Triclinic LuIn3O4F4 from first principles

LuIn3O4F4 was derived from ScOF (P21/c) by replacing Sc by In, then replacing 25% of the In by Lu in an ordered pattern.

Method
Structure relaxed by r2SCAN in our DFT code. Also run on that structure: the hybrid HSE06 (our DFT code). Relaxed separately: PBEsol (our DFT code).

Computing times, on virtual CPUs of a shared AMD EPYC server
Method | k-points | One run
r2SCAN (our DFT code) | 5×5×5 | 2.3 min on 1 CPU
PBEsol (our DFT code) | 5×5×5 | 80 s on 1 CPU
TASK (GPAW) | 5×5×5 | not given
HSE06 (our DFT code) | 3×3×3 | 1.7 min on 1 CPU
r2SCAN50+SOC (our DFT code) | 3×3×3 | 9.5 min on 4 CPUs
One run is the wall time to compute the 12-atom cell from scratch, at fixed geometry with those k-points, plus any analysis of its bands, orbitals and charges, which differs between methods.

Structure
data_LuIn3O4F4
_symmetry_space_group_name_H-M 'P1'
_symmetry_Int_Tables_number 1
_cell_length_a 5.256
_cell_length_b 5.387
_cell_length_c 5.482
_cell_angle_alpha 90.59
_cell_angle_beta 97.8
_cell_angle_gamma 90.72
loop_
_atom_site_label
_atom_site_fract_x
_atom_site_fract_y
_atom_site_fract_z
O1 0.0421 0.2472 0.0147
O2 0.9542 0.7544 0.9914
O3 0.9604 0.7432 0.4919
O4 0.0353 0.2541 0.5127
F1 0.439 0.6578 0.1666
F2 0.5674 0.3318 0.825
F3 0.5507 0.1634 0.3198
F4 0.4441 0.845 0.6677
Lu1 0.2039 0.5293 0.786
In1 0.8084 0.4721 0.2207
In2 0.8131 0.0238 0.7221
In3 0.1815 0.978 0.2814

Properties
Property | Method and value
Band gap (eV) | r2SCAN gives 2.20, HSE06 gives 3.16, PBEsol gives 1.57
Formation energy (eV/atom) | r2SCAN gives −2.726, PBEsol gives −2.462
Volume per atom (Å³) | r2SCAN gives 12.81, PBEsol gives 12.84
Mean static permittivity | r2SCAN gives 12.1, PBEsol gives 12.6

In r2SCAN the gap is direct; the valence edge is mainly O p. r2SCAN50 typically makes a semiconductor's gap 2.2 eV too wide. The hybrid r2SCAN50+SOC in our DFT code disagrees on the band gap, giving 6.42 eV.

Stability
At 0 K, r2SCAN finds no imaginary vibration at the zone centre. Its r2SCAN energy of mixing from InOF and LuOF in the P21/c structure is +11 meV/atom.